Relaxed structures: Hf2ZrSeTe5

The amount of Y in Hf2ZrSeTe5 was varied, by putting it in place of one Hf atom (next to 3 Se and 3 Te) in cells of 36 and 18 atoms. In each cell the atoms and the lattice relaxed.

Hf2ZrSeTe5 (P3m1), relaxed in r2SCAN+D3(BJ)-ATM:
{"group": "P3m1", "cell": {"a": 3.943, "c": 20.164}, "sites": [["Hf", "1a", 0, 0, 0.3429], ["Hf", "1a", 0, 0, 0.6622], ["Se", "1b", "1/3", "2/3", 0.4137], ["Te", "1b", "1/3", "2/3", 0.0898], ["Te", "1b", "1/3", "2/3", 0.7494], ["Te", "1c", "2/3", "1/3", 0.2539], ["Te", "1c", "2/3", "1/3", 0.5749], ["Te", "1c", "2/3", "1/3", 0.9122], ["Zr", "1a", 0, 0, 0.0011]]}

Hf2ZrSeTe5 (P3m1), relaxed in HSE06+D3(BJ):
{"group": "P3m1", "cell": {"a": 3.849, "c": 19.128}, "sites": [["Hf", "1a", 0, 0, 0.3418], ["Hf", "1a", 0, 0, 0.663], ["Se", "1b", "1/3", "2/3", 0.4185], ["Te", "1b", "1/3", "2/3", 0.0953], ["Te", "1b", "1/3", "2/3", 0.7561], ["Te", "1c", "2/3", "1/3", 0.2471], ["Te", "1c", "2/3", "1/3", 0.5699], ["Te", "1c", "2/3", "1/3", 0.9071], ["Zr", "1a", 0, 0, 0.0012]]}

Y substituting for Hf (next to 3 Se and 3 Te) in Hf2ZrSeTe5 (P3m1), 12.5% Y, relaxed in r2SCAN+D3(BJ):
{"group": "P3m1", "cell": {"a": 7.923, "c": 19.884}, "sites": [["Hf", "1a", 0, 0, 0.6616], ["Hf", "3d", 0.0001, 0.5, 0.6618], ["Hf", "3d", 0.0012, 0.5006, 0.3425], ["Se", "1c", "2/3", "1/3", 0.4135], ["Se", "3d", 0.1776, 0.3552, 0.4166], ["Te", "1b", "1/3", "2/3", 0.2509], ["Te", "1b", "1/3", "2/3", 0.5745], ["Te", "1b", "1/3", "2/3", 0.9116], ["Te", "1c", "2/3", "1/3", 0.0905], ["Te", "1c", "2/3", "1/3", 0.75], ["Te", "3d", 0.1665, 0.333, 0.7499], ["Te", "3d", 0.1667, 0.3334, 0.0907], ["Te", "3d", 0.3332, 0.1666, 0.9117], ["Te", "3d", 0.3337, 0.1668, 0.5739], ["Te", "3d", 0.3428, 0.1714, 0.251], ["Y", "1a", 0, 0, 0.3473], ["Zr", "1a", 0, 0, 0.0016], ["Zr", "3d", 0.5, 0, 0.0015]]}

Y substituting for Hf (next to 3 Se and 3 Te) in Hf2ZrSeTe5 (P3m1), 12.5% Y, relaxed in rVV10:
{"group": "P3m1", "cell": {"a": 8.0, "c": 19.912}, "sites": [["Hf", "1a", 0, 0, 0.6613], ["Hf", "3d", 0, 0.5, 0.6617], ["Hf", "3d", 0.001, 0.5005, 0.3428], ["Se", "1c", "2/3", "1/3", 0.4154], ["Se", "3d", 0.1772, 0.3544, 0.4183], ["Te", "1b", "1/3", "2/3", 0.2498], ["Te", "1b", "1/3", "2/3", 0.5729], ["Te", "1b", "1/3", "2/3", 0.91], ["Te", "1c", "2/3", "1/3", 0.0918], ["Te", "1c", "2/3", "1/3", 0.7514], ["Te", "3d", 0.1665, 0.3329, 0.7512], ["Te", "3d", 0.1667, 0.3334, 0.092], ["Te", "3d", 0.3331, 0.1666, 0.9101], ["Te", "3d", 0.3337, 0.1669, 0.5722], ["Te", "3d", 0.3421, 0.171, 0.2499], ["Y", "1a", 0, 0, 0.3476], ["Zr", "1a", 0, 0, 0.0014], ["Zr", "3d", 0, 0.5, 0.0012]]}

Y substituting for Hf (next to 3 Se and 3 Te) in Hf2ZrSeTe5 (P3m1), 12.5% Y, relaxed in r2SCAN+D3(BJ)-ATM:
{"group": "P3m1", "cell": {"a": 7.935, "c": 20.019}, "sites": [["Hf", "1a", 0, 0, 0.6616], ["Hf", "3d", 0.0001, 0.5, 0.6618], ["Hf", "3d", 0.0013, 0.5006, 0.3425], ["Se", "1c", "2/3", "1/3", 0.4129], ["Se", "3d", 0.1776, 0.3553, 0.416], ["Te", "1b", "1/3", "2/3", 0.2514], ["Te", "1b", "1/3", "2/3", 0.575], ["Te", "1b", "1/3", "2/3", 0.9123], ["Te", "1c", "2/3", "1/3", 0.0899], ["Te", "1c", "2/3", "1/3", 0.7494], ["Te", "3d", 0.1665, 0.333, 0.7492], ["Te", "3d", 0.1667, 0.3334, 0.0901], ["Te", "3d", 0.3332, 0.1666, 0.9124], ["Te", "3d", 0.3336, 0.1668, 0.5745], ["Te", "3d", 0.3431, 0.1715, 0.2515], ["Y", "1a", 0, 0, 0.3471], ["Zr", "1a", 0, 0, 0.0016], ["Zr", "3d", 0.5, 0, 0.0015]]}

Y substituting for Hf (next to 3 Se and 3 Te) in Hf2ZrSeTe5 (P3m1), 12.5% Y, relaxed in HSE06+D3(BJ):
{"group": "P3m1", "cell": {"a": 7.751, "c": 19.026}, "sites": [["Hf", "1a", 0, 0, 0.6622], ["Hf", "3d", 0.0008, 0.5004, 0.3412], ["Hf", "3d", 0.5, 0.0001, 0.6627], ["Se", "1c", "2/3", "1/3", 0.4176], ["Se", "3d", 0.1774, 0.3548, 0.4206], ["Te", "1b", "1/3", "2/3", 0.2453], ["Te", "1b", "1/3", "2/3", 0.5706], ["Te", "1b", "1/3", "2/3", 0.9071], ["Te", "1c", "2/3", "1/3", 0.095], ["Te", "1c", "2/3", "1/3", 0.756], ["Te", "3d", 0.1664, 0.3329, 0.7558], ["Te", "3d", 0.1667, 0.3334, 0.0953], ["Te", "3d", 0.3331, 0.1666, 0.9072], ["Te", "3d", 0.3338, 0.1669, 0.5697], ["Te", "3d", 0.3406, 0.1703, 0.2455], ["Y", "1a", 0, 0, 0.3468], ["Zr", "1a", 0, 0, 0.0016], ["Zr", "3d", 0.5, 0, 0.0014]]}

Y substituting for Hf (next to 3 Se and 3 Te) in Hf2ZrSeTe5 (P3m1), 25% Y, relaxed in r2SCAN+D3(BJ):
18
Lattice="3.9631 0 0 -1.9815 3.4321 0 0 0 40.0131" pbc="T T T"
Te 0 2.288 1.715
Te 1.982 1.144 4.86
Y 0 0 7.004
Se 0 2.288 8.523
Te 1.982 1.144 11.556
Hf 0 0 13.294
Te 0 2.288 15.056
Te 1.982 1.144 18.267
Zr 0 0 20.044
Te 0 2.288 21.824
Te 1.982 1.144 25.072
Hf 0 0 26.857
Se 0 2.288 28.273
Te 1.982 1.144 31.468
Hf 0 0 33.217
Te 0 2.288 34.963
Te 1.982 1.144 38.172
Zr 0 0 39.96

Y substituting for Hf (next to 3 Se and 3 Te) in Hf2ZrSeTe5 (P3m1), 25% Y, relaxed in rVV10:
18
Lattice="4.0022 0 0 -2.0011 3.466 0 0 0 40.057" pbc="T T T"
Te 0 2.311 1.736
Te 2.001 1.155 4.848
Y 0 0 7.01
Se 0 2.311 8.555
Te 2.001 1.155 11.544
Hf 0 0 13.316
Te 0 2.311 15.111
Te 2.001 1.155 18.27
Zr 0 0 20.08
Te 0 2.311 21.889
Te 2.001 1.155 25.073
Hf 0 0 26.892
Se 0 2.311 28.34
Te 2.001 1.155 31.457
Hf 0 0 33.237
Te 0 2.311 35.018
Te 2.001 1.155 38.174
Zr 0 0 39.991

Y substituting for Hf (next to 3 Se and 3 Te) in Hf2ZrSeTe5 (P3m1), 25% Y, relaxed in r2SCAN+D3(BJ)-ATM:
18
Lattice="3.9696 0 0 -1.9848 3.4378 0 0 0 40.2399" pbc="T T T"
Te 0 2.292 1.725
Te 1.985 1.146 4.895
Y 0 0 7.042
Se 0 2.292 8.557
Te 1.985 1.146 11.618
Hf 0 0 13.355
Te 0 2.292 15.116
Te 1.985 1.146 18.371
Zr 0 0 20.148
Te 0 2.292 21.927
Te 1.985 1.146 25.227
Hf 0 0 27.011
Se 0 2.292 28.426
Te 1.985 1.146 31.67
Hf 0 0 33.419
Te 0 2.292 35.164
Te 1.985 1.146 38.411
Zr 0 0 40.198

Y substituting for Hf (next to 3 Se and 3 Te) in Hf2ZrSeTe5 (P3m1), 25% Y, relaxed in HSE06+D3(BJ):
18
Lattice="3.8708 0 0 -1.9354 3.3522 0 0 0 38.3646" pbc="T T T"
Te 0 2.235 1.719
Te 1.935 1.117 4.564
Y 0 0 6.692
Se 0 2.235 8.246
Te 1.935 1.117 11.014
Hf 0 0 12.777
Te 0 2.235 14.566
Te 1.935 1.117 17.441
Zr 0 0 19.231
Te 0 2.235 21.022
Te 1.935 1.117 23.925
Hf 0 0 25.727
Se 0 2.235 27.185
Te 1.935 1.117 30.081
Hf 0 0 31.852
Te 0 2.235 33.623
Te 1.935 1.117 36.5
Zr 0 0 38.3
